Relaxed structures: CrMnO4

A uniaxial stress strained CrMnO4 along [100]. Positive strain is tensile. Indices refer to the conventional cell of the ordered crystal (Cmmm). On the tetragonal axes of the simpler crystal in which Cr and Mn aren't told apart, [100] is of the type <110>. The atoms and the rest of the lattice relaxed, so that the only stress is the imposed one.

CrMnO4 (Cmmm), -0.75% uniaxial strain along [100], spin-polarized, relaxed in PBEsol (Quantum ESPRESSO):
{"group": "Cmmm", "cell": {"a": 6.161, "b": 6.212, "c": 2.861}, "sites": [["Cr", "2c", 0, 0.5, 0.5], ["Mn", "2a", 0, 0, 0], ["O", "4g", 0.1963, 0.5, 0], ["O", "4j", 0, 0.1956, 0.5]]}

CrMnO4 (Cmmm), -1.5% uniaxial strain along [100], spin-polarized, relaxed in PBEsol (Quantum ESPRESSO):
{"group": "Cmmm", "cell": {"a": 6.114, "b": 6.209, "c": 2.869}, "sites": [["Cr", "2c", 0, 0.5, 0.5], ["Mn", "2a", 0, 0, 0], ["O", "4g", 0.196, 0.5, 0], ["O", "4j", 0, 0.1955, 0.5]]}

CrMnO4 (Cmmm), -2.25% uniaxial strain along [100], spin-polarized, relaxed in PBEsol (Quantum ESPRESSO):
{"group": "Cmmm", "cell": {"a": 6.068, "b": 6.205, "c": 2.878}, "sites": [["Cr", "2c", 0, 0.5, 0.5], ["Mn", "2a", 0, 0, 0], ["O", "4g", 0.1957, 0.5, 0], ["O", "4j", 0, 0.1954, 0.5]]}

CrMnO4 (Cmmm), -2.25% uniaxial strain along [100], spin-polarized, relaxed in PBE (our DFT code):
{"group": "Cmmm", "cell": {"a": 6.136, "b": 6.276, "c": 2.911}, "sites": [["Cr", "2c", 0, 0.5, 0.5], ["Mn", "2a", 0, 0, 0], ["O", "4g", 0.1953, 0.5, 0], ["O", "4j", 0, 0.1951, 0.5]]}

CrMnO4 (Cmmm), -2.25% uniaxial strain along [100], other dimensions held, spin-polarized, relaxed in PBEsol (Quantum ESPRESSO):
{"group": "Cmmm", "cell": {"a": 6.068, "b": 6.215, "c": 2.852}, "sites": [["Cr", "2c", 0, 0.5, 0.5], ["Mn", "2a", 0, 0, 0], ["O", "4g", 0.1963, 0.5, 0], ["O", "4j", 0, 0.1959, 0.5]]}
